Relaxed structures: Co3Ag

In Co3Ag, the spins of the Co atoms were started parallel, alternating in sign from one plane of Co to the next, or absent. The atoms, the lattice and the sizes of the moments relaxed in each state.

Co3Ag (I4/mmm), spins ferromagnetic, relaxed in PBE (VASP):
{"group": "I4/mmm", "cell": {"a": 3.699, "c": 7.371}, "sites": [["Ag", "2a", 0, 0, 0], ["Co", "2b", 0, 0, 0.5], ["Co", "4d", 0, 0.5, 0.25]]}

Co3Ag (started in I4/mmm), spins alternating (100) planes, relaxed in PBE (VASP):
{"group": "Immm", "cell": {"a": 2.782, "b": 4.402, "c": 8.413}, "sites": [["Ag", "2a", 0, 0, 0], ["Co", "2c", 0, 0, 0.5], ["Co", "4j", 0, 0.5, 0.2247]]}

Co3Ag (I4/mmm), no spin, relaxed in PBE (VASP):
{"group": "I4/mmm", "cell": {"a": 3.648, "c": 7.274}, "sites": [["Ag", "2a", 0, 0, 0], ["Co", "2b", 0, 0, 0.5], ["Co", "4d", 0, 0.5, 0.25]]}
